Relaxed structures: Sn2Si3C2Ge3

Films of Sn2Si3C2Ge3 with (11-20) faces were cut to different thicknesses. Each has the bulk's composition, and bare surfaces. Indices refer to the conventional cell of the ordered crystal (R3m). The in-plane lattice was held at the bulk's, and all atoms relaxed.

Sn2Si3C2Ge3 (R3m), relaxed in r2SCAN:
{"group": "R3m", "cell": {"a": 3.76, "c": 47.067}, "sites": [["C", "3a", 0, 0, 0.0431], ["C", "3a", 0, 0, 0.2562], ["Ge", "3a", 0, 0, 0.4476], ["Ge", "3a", 0, 0, 0.6508], ["Ge", "3a", 0, 0, 0.8494], ["Si", "3a", 0, 0, 0.0028], ["Si", "3a", 0, 0, 0.6002], ["Si", "3a", 0, 0, 0.7993], ["Sn", "3a", 0, 0, 0.2095], ["Sn", "3a", 0, 0, 0.3912]]}

Sn2Si3C2Ge3 (R3m), relaxed in PBEsol:
{"group": "R3m", "cell": {"a": 3.734, "c": 47.177}, "sites": [["C", "3a", 0, 0, 0.7433], ["C", "3a", 0, 0, 0.9569], ["Ge", "3a", 0, 0, 0.1508], ["Ge", "3a", 0, 0, 0.3495], ["Ge", "3a", 0, 0, 0.5529], ["Si", "3a", 0, 0, 0.2008], ["Si", "3a", 0, 0, 0.3999], ["Si", "3a", 0, 0, 0.9971], ["Sn", "3a", 0, 0, 0.6091], ["Sn", "3a", 0, 0, 0.7897]]}

The (11-20) surface of Sn2Si3C2Ge3 (R3m), 3.7 Å film, relaxed in r2SCAN:
20
Lattice="15.8399 -0.0194 0 -0.8844 6.4513 0 0 0 14.8669" pbc="T T F"
Ge 4.778 5.515 5.993
Ge 14.778 1.113 6.165
Ge 7.682 3.026 6.397
Sn 9.208 5.247 6.76
C 1.517 3.37 7.017
Si 6.451 0.995 7.24
Sn 2.438 5.211 7.198
Si 12.717 0.778 7.283
Si -0.213 3.037 7.256
C 11.24 5.485 7.345
C 11.682 2.259 7.522
Si 12.275 4.004 7.584
Si 6.009 4.221 7.627
Si -0.655 6.262 7.611
Sn 2.88 1.986 7.669
C 1.959 0.144 7.85
Sn 9.65 2.022 8.107
Ge 7.24 6.251 8.47
Ge 14.336 4.339 8.702
Ge 5.22 2.29 8.874

The (11-20) surface of Sn2Si3C2Ge3 (R3m), 3.7 Å film, relaxed in PBEsol:
20
Lattice="15.8726 0 0 -0.8784 6.4073 0 0 0 14.8669" pbc="T T F"
Ge 4.8 5.442 5.964
Ge 14.819 1.131 6.119
Ge 7.662 3.054 6.365
Sn 9.229 5.226 6.882
C 1.528 3.325 7.023
Si 6.436 1.001 7.185
Sn 2.463 5.164 7.166
Si 12.766 0.805 7.278
Si -0.208 3.012 7.272
C 11.289 5.48 7.347
C 11.728 2.277 7.52
Si 12.327 4.008 7.589
Si -0.647 6.216 7.595
Sn 2.902 1.96 7.7
Si 5.996 4.204 7.682
C 1.967 0.121 7.844
Sn 9.668 2.022 7.984
Ge 7.223 6.258 8.502
Ge 14.38 4.335 8.748
Ge 5.239 2.238 8.903

The (11-20) surface of Sn2Si3C2Ge3 (R3m), 5.6 Å film, relaxed in r2SCAN:
30
Lattice="15.8399 -0.0194 0 -0.8844 6.4513 0 0 0 16.7339" pbc="T T F"
Ge 8.538 1.89 5.892
Ge 4.658 6.096 5.98
Ge 14.965 0.74 6.067
Sn 9.194 4.444 6.631
C 1.505 3.549 6.729
Sn 2.073 5.609 6.698
Si -0.174 2.965 6.794
Si 6.32 1.719 6.993
Si 12.778 0.53 7.166
C 11.127 5.222 7.579
Si 0.093 0.259 8.367
C 1.99 0.327 8.367
Sn 9.644 1.697 8.367
C 11.891 1.822 8.367
Sn 2.544 2.499 8.367
Ge 5.094 3.234 8.367
Si 12.183 3.797 8.367
Ge 14.456 4.32 8.367
Si 5.193 5.721 8.367
Ge 7.617 5.675 8.367
C 11.127 5.222 9.155
Si 12.778 0.53 9.568
Si 6.32 1.719 9.741
Si -0.174 2.965 9.94
C 1.505 3.549 10.005
Sn 2.073 5.609 10.036
Sn 9.194 4.444 10.103
Ge 14.965 0.74 10.667
Ge 8.538 1.89 10.842
Ge 4.658 6.096 10.754

The (11-20) surface of Sn2Si3C2Ge3 (R3m), 5.6 Å film, relaxed in PBEsol:
30
Lattice="15.8726 0 0 -0.8784 6.4073 0 0 0 16.7339" pbc="T T F"
Ge 8.555 1.826 5.917
Ge 4.657 6.053 5.97
Ge 15.008 0.737 6.051
C 1.508 3.522 6.739
Sn 9.213 4.404 6.673
Sn 2.082 5.578 6.716
Si -0.175 2.928 6.838
Si 6.354 1.703 7.045
Si 12.826 0.528 7.168
C 11.151 5.195 7.588
Si 0.103 0.318 8.367
C 2.004 0.346 8.367
Sn 9.711 1.712 8.367
C 11.945 1.821 8.367
Sn 2.576 2.503 8.367
Ge 5.117 3.286 8.367
Si 12.218 3.772 8.367
Ge 14.484 4.355 8.367
Ge 7.574 5.685 8.367
Si 5.14 5.763 8.367
C 11.151 5.195 9.146
Si 12.826 0.528 9.566
Si 6.354 1.703 9.689
Si -0.175 2.928 9.895
C 1.508 3.522 9.995
Sn 2.082 5.578 10.018
Sn 9.213 4.404 10.061
Ge 15.008 0.737 10.683
Ge 8.555 1.826 10.817
Ge 4.657 6.053 10.764

The (11-20) surface of Sn2Si3C2Ge3 (R3m), 7.5 Å film, relaxed in r2SCAN:
40
Lattice="15.8399 -0.0194 0 -0.8844 6.4513 0 0 0 18.6008" pbc="T T F"
Ge 8.526 2.053 5.565
Ge 4.718 6.019 5.913
Ge 14.91 0.723 6.183
Si 6.303 1.786 6.589
Sn 9.376 4.427 6.58
Si -0.241 2.961 6.849
C 1.439 3.553 6.811
Sn 2.162 5.574 6.824
Si 12.717 0.462 7.333
C 11.265 5.158 7.299
Sn 9.551 1.634 8.125
Si 5.471 5.362 8.17
Si 0.153 0.073 8.286
Sn 2.496 2.461 8.326
Ge 5.134 2.979 8.303
Ge 7.838 5.638 8.275
C 2.027 0.277 8.375
C 11.785 1.772 8.354
Ge 14.413 4.228 8.412
Si 12.034 3.963 8.503
Si 12.476 0.738 10.098
Ge 14.855 1.003 10.189
C 1.585 3.503 10.226
C 11.343 4.998 10.246
Ge 8.281 2.413 10.325
Si -0.289 3.298 10.314
Sn 2.054 5.687 10.275
Ge 4.691 6.205 10.298
Si 5.913 2.136 10.43
Sn 9.109 4.859 10.476
C 11.707 1.932 11.302
Si 12.275 3.688 11.268
C 1.881 0.327 11.79
Sn 2.604 2.348 11.777
Si -0.683 6.187 11.752
Sn 9.818 1.201 12.02
Si 5.861 5.012 12.011
Ge 14.468 3.948 12.417
Ge 5.16 2.793 12.688
Ge 8.083 5.278 13.036

The (11-20) surface of Sn2Si3C2Ge3 (R3m), 7.5 Å film, relaxed in PBEsol:
40
Lattice="15.8726 0 0 -0.8784 6.4073 0 0 0 18.6008" pbc="T T F"
Ge 8.55 2.001 5.583
Ge 4.697 5.987 5.854
Ge 14.944 0.69 6.161
Sn 9.398 4.399 6.572
Si 6.352 1.725 6.679
Sn 2.167 5.554 6.812
Si -0.239 2.9 6.886
C 1.424 3.54 6.852
C 11.286 5.13 7.312
Si 12.767 0.467 7.365
Sn 9.589 1.654 8.132
Si 5.463 5.407 8.125
Si 0.173 0.099 8.283
Ge 5.16 3.005 8.325
Ge 7.851 5.614 8.273
C 2.046 0.289 8.381
C 11.821 1.787 8.376
Sn 2.522 2.464 8.351
Ge 14.431 4.228 8.43
Si 12.042 3.929 8.531
Si 12.482 0.726 10.07
Ge 14.871 1.024 10.17
C 1.607 3.493 10.22
C 11.382 4.991 10.225
Ge 8.291 2.41 10.328
Si -0.267 3.303 10.318
Sn 2.083 5.668 10.25
Ge 4.721 6.209 10.276
Si 5.902 2.203 10.476
Sn 9.15 4.858 10.469
Si 12.328 3.671 11.236
C 11.726 1.926 11.289
C 1.863 0.336 11.749
Si -0.678 6.104 11.714
Sn 2.606 2.35 11.789
Si 5.913 4.928 11.922
Sn 9.837 1.195 12.028
Ge 14.505 3.894 12.44
Ge 5.136 2.783 12.747
Ge 8.111 5.205 13.017
